Relaxed structures: TaIrPtNi

In TaIrPtNi, every Pt atom was replaced by Co, Pd or Au. Each began in the structure of TaIrPtNi, and the atoms and the lattice relaxed within its symmetry.

TaIrPtNi (I-4m2), relaxed in BEEF-vdW (VASP):
{"group": "I-4m2", "cell": {"a": 3.928, "c": 7.654}, "sites": [["Ir", "2d", 0, 0.5, 0.75], ["Ni", "2b", 0, 0, 0.5], ["Pt", "2c", 0, 0.5, 0.25], ["Ta", "2a", 0, 0, 0]]}

TaIrPtNi (I-4m2), relaxed in optB86b-vdW (VASP):
{"group": "I-4m2", "cell": {"a": 3.896, "c": 7.603}, "sites": [["Ir", "2d", 0, 0.5, 0.75], ["Ni", "2b", 0, 0, 0.5], ["Pt", "2c", 0, 0.5, 0.25], ["Ta", "2a", 0, 0, 0]]}

TaIrPtNi (I-4m2), relaxed in HSE06 (our DFT code):
{"group": "I-4m2", "cell": {"a": 3.878, "c": 7.562}, "sites": [["Ir", "2d", 0, 0.5, 0.75], ["Ni", "2b", 0, 0, 0.5], ["Pt", "2c", 0, 0.5, 0.25], ["Ta", "2a", 0, 0, 0]]}

TaIrCoNi (I-4m2), spin-polarized, relaxed in PBEsol (our DFT code):
{"group": "I-4m2", "cell": {"a": 3.737, "c": 7.436}, "sites": [["Co", "2c", 0, 0.5, 0.25], ["Ir", "2d", 0, 0.5, 0.75], ["Ni", "2b", 0, 0, 0.5], ["Ta", "2a", 0, 0, 0]]}

TaIrCoNi (I-4m2), spin-polarized, relaxed in optB86b-vdW (VASP):
{"group": "I-4m2", "cell": {"a": 3.764, "c": 7.466}, "sites": [["Co", "2c", 0, 0.5, 0.25], ["Ir", "2d", 0, 0.5, 0.75], ["Ni", "2b", 0, 0, 0.5], ["Ta", "2a", 0, 0, 0]]}

TaIrCoNi (I-4m2), spin-polarized, relaxed in HSE06 (our DFT code):
{"group": "I-4m2", "cell": {"a": 3.716, "c": 7.824}, "sites": [["Co", "2c", 0, 0.5, 0.25], ["Ir", "2d", 0, 0.5, 0.75], ["Ni", "2b", 0, 0, 0.5], ["Ta", "2a", 0, 0, 0]]}

TaIrPdNi (I-4m2), relaxed in PBEsol (our DFT code):
{"group": "I-4m2", "cell": {"a": 3.848, "c": 7.562}, "sites": [["Ir", "2d", 0, 0.5, 0.75], ["Ni", "2b", 0, 0, 0.5], ["Pd", "2c", 0, 0.5, 0.25], ["Ta", "2a", 0, 0, 0]]}

TaIrPdNi (I-4m2), relaxed in optB86b-vdW (VASP):
{"group": "I-4m2", "cell": {"a": 3.876, "c": 7.599}, "sites": [["Ir", "2d", 0, 0.5, 0.75], ["Ni", "2b", 0, 0, 0.5], ["Pd", "2c", 0, 0.5, 0.25], ["Ta", "2a", 0, 0, 0]]}

TaIrPdNi (I-4m2), relaxed in HSE06 (our DFT code):
{"group": "I-4m2", "cell": {"a": 3.865, "c": 7.543}, "sites": [["Ir", "2d", 0, 0.5, 0.75], ["Ni", "2b", 0, 0, 0.5], ["Pd", "2c", 0, 0.5, 0.25], ["Ta", "2a", 0, 0, 0]]}

TaIrAuNi (I-4m2), relaxed in PBEsol (our DFT code):
{"group": "I-4m2", "cell": {"a": 3.846, "c": 7.836}, "sites": [["Au", "2c", 0, 0.5, 0.25], ["Ir", "2d", 0, 0.5, 0.75], ["Ni", "2b", 0, 0, 0.5], ["Ta", "2a", 0, 0, 0]]}

TaIrAuNi (I-4m2), relaxed in BEEF-vdW (VASP):
{"group": "I-4m2", "cell": {"a": 3.911, "c": 7.939}, "sites": [["Au", "2c", 0, 0.5, 0.25], ["Ir", "2d", 0, 0.5, 0.75], ["Ni", "2b", 0, 0, 0.5], ["Ta", "2a", 0, 0, 0]]}

TaIrAuNi (I-4m2), relaxed in optB86b-vdW (VASP):
{"group": "I-4m2", "cell": {"a": 3.875, "c": 7.875}, "sites": [["Au", "2c", 0, 0.5, 0.25], ["Ir", "2d", 0, 0.5, 0.75], ["Ni", "2b", 0, 0, 0.5], ["Ta", "2a", 0, 0, 0]]}

TaIrAuNi (I-4m2), relaxed in HSE06 (our DFT code):
{"group": "I-4m2", "cell": {"a": 3.852, "c": 7.861}, "sites": [["Au", "2c", 0, 0.5, 0.25], ["Ir", "2d", 0, 0.5, 0.75], ["Ni", "2b", 0, 0, 0.5], ["Ta", "2a", 0, 0, 0]]}

TaIrCoNi (I-4m2), held on the lattice of TaIrPtNi, spin-polarized, relaxed in r2SCAN (our DFT code):
{"group": "I-4m2", "cell": {"a": 3.89, "c": 7.571}, "sites": [["Co", "2c", 0, 0.5, 0.25], ["Ir", "2d", 0, 0.5, 0.75], ["Ni", "2b", 0, 0, 0.5], ["Ta", "2a", 0, 0, 0]]}

TaIrCoNi (I-4m2), held on the lattice of TaIrPtNi, spin-polarized, relaxed in PBEsol (our DFT code):
{"group": "I-4m2", "cell": {"a": 3.867, "c": 7.568}, "sites": [["Co", "2c", 0, 0.5, 0.25], ["Ir", "2d", 0, 0.5, 0.75], ["Ni", "2b", 0, 0, 0.5], ["Ta", "2a", 0, 0, 0]]}

TaIrCoNi (I-4m2), held on the lattice of TaIrPtNi, spin-polarized, relaxed in optB86b-vdW (VASP):
{"group": "I-4m2", "cell": {"a": 3.896, "c": 7.604}, "sites": [["Co", "2c", 0, 0.5, 0.25], ["Ir", "2d", 0, 0.5, 0.75], ["Ni", "2b", 0, 0, 0.5], ["Ta", "2a", 0, 0, 0]]}

TaIrCoNi (I-4m2), held on the lattice of TaIrPtNi, spin-polarized, relaxed in HSE06 (our DFT code) (doubtful):
{"group": "I-4m2", "cell": {"a": 3.878, "c": 7.563}, "sites": [["Co", "2c", 0, 0.5, 0.25], ["Ir", "2d", 0, 0.5, 0.75], ["Ni", "2b", 0, 0, 0.5], ["Ta", "2a", 0, 0, 0]]}
